Triclinic Na3LiAl4O8 from first principles

This crystal was built from NaGaO2 (Pna21) by replacing 25% of the Na by Li in an ordered pattern, then replacing Ga by Al.

Method
We optimised the atoms and lattice with plane-wave PBE in our DFT code. We then ran the hybrid HSE06@PBE (GPAW) on the result. For comparison we relaxed it with the machine-learned potential SevenNet-l3i5.

Computing times, on virtual CPUs of a shared Intel Xeon (Granite Rapids) server
Method | k-points | One run
PBE (our DFT code) | 4×4×5 | 2.3 min on 1 CPU
HSE06@PBE (GPAW) | 3×2×3 | not given
SevenNet-l3i5 | n/a | under 1 s on 1 CPU
One run is the wall time to compute the 16-atom cell from scratch, at fixed geometry with those k-points, plus any analysis of its bands, orbitals and charges, which differs between methods.

Structure
The crystal is triclinic (P1). Its primitive cell in POSCAR format:
Na3LiAl4O8
1.0
5.4584 0.051 0.0098
0.0649 6.9708 -0.0015
0.0094 -0.0011 5.1715
O Li Na Al
8 1 3 4
Direct
0.4253 0.5777 0.16
0.5364 0.4187 0.6617
0.0239 0.0822 0.6616
0.9853 0.9019 0.1588
0.866 0.3239 0.0817
0.3731 0.1672 0.0643
0.6242 0.824 0.5538
0.1276 0.6772 0.6134
0.1138 0.6559 0.9973
0.4283 0.1221 0.5152
0.9342 0.3873 0.5192
0.5791 0.8703 0.0154
0.0589 0.1231 0.9989
0.9396 0.871 0.4991
0.4306 0.6253 0.4989
0.5538 0.3723 0.9985

Na has 4 O at 2.29 to 2.42 Å; Li has 3 O at 1.97 to 2.02 Å; Al has 4 O at 1.76 to 1.80 Å.

Properties
Band gap (eV): PBE gives 3.88, HSE06@PBE gives 5.52
Formation energy (eV/atom): PBE gives −2.593
Volume per atom (Å³): PBE gives 12.30, SevenNet-l3i5 gives 12.28
Harmonic-mean electron mass (m_e): PBE gives 0.433
Harmonic-mean hole mass (m_e): PBE gives 3.03

In PBE the gap is indirect; the valence edge is mainly O p; the conduction edge is mainly Na s and O s.